CuGaS2 (R-3m)

This crystal was built from CuGaO2 (R-3m) by replacing O by S.

Method
r2SCAN: meta-GGA DFT (VASP), gave the structure
HSEsol: hybrid DFT (VASP), at the r2SCAN geometry
PBEsol: plane-wave DFT (VASP), relaxed for itself
MACE-MPA-0: machine-learned potential, relaxed for itself

Computing times, on virtual CPUs of a shared Intel Xeon server
Method | k-points | One run
r2SCAN (VASP) | 12×12×12 | 4.3 min on 6 CPUs
PBEsol (VASP) | 12×12×12 | 2.1 min on 1 CPU
MS2 (VASP) | 12×12×12 | 11 min on 2 CPUs
HSEsol (VASP) | 7×7×7 | 9.9 min on 16 CPUs
MACE-MPA-0 | n/a | under 1 s on 1 CPU
One run is the wall time to compute the 4-atom cell from scratch, at fixed geometry with those k-points, plus any analysis of its bands, orbitals and charges, which differs between methods.

The formation energy's elemental references include the S8 molecule.

Structure
{"space_group": "R-3m (No. 166, hexagonal axes)", "abc_angstrom": [3.599, 3.599, 20.587], "angles": [90, 90, 120], "sites": [["S", "6c", 0, 0, 0.1032], ["Cu", "3a", 0, 0, 0], ["Ga", "3b", 0, 0, 0.5]]}

Ga has 6 S at 2.45 Å.

Stability
At 0 K, PBEsol finds no imaginary vibration at the zone centre.

Properties
Band gap (eV): r2SCAN gives 0.83, HSEsol gives 1.45, PBEsol gives 0.46
Formation energy (eV/atom): r2SCAN gives −0.485, PBEsol gives −0.389, MACE-MPA-0 gives −0.387
Volume per atom (Å³): r2SCAN gives 19.24, PBEsol gives 18.96, MACE-MPA-0 gives 19.62
Bulk modulus (GPa): PBEsol gives 77, MACE-MPA-0 gives 71
Harmonic-mean electron mass (m_e): r2SCAN gives 0.311, PBEsol gives 0.300
Harmonic-mean hole mass (m_e): r2SCAN gives 0.63, PBEsol gives 0.60
Shear modulus (GPa): PBEsol gives 19, MACE-MPA-0 gives 20
Highest TO phonon at Γ (cm⁻¹): PBEsol gives 432, MACE-MPA-0 gives 432

In r2SCAN the gap is indirect; the valence edge is mainly S p and Cu d.

Experiment
A sample of this composition has been made, with a cell that fits I-42d (Romero et al., 2011).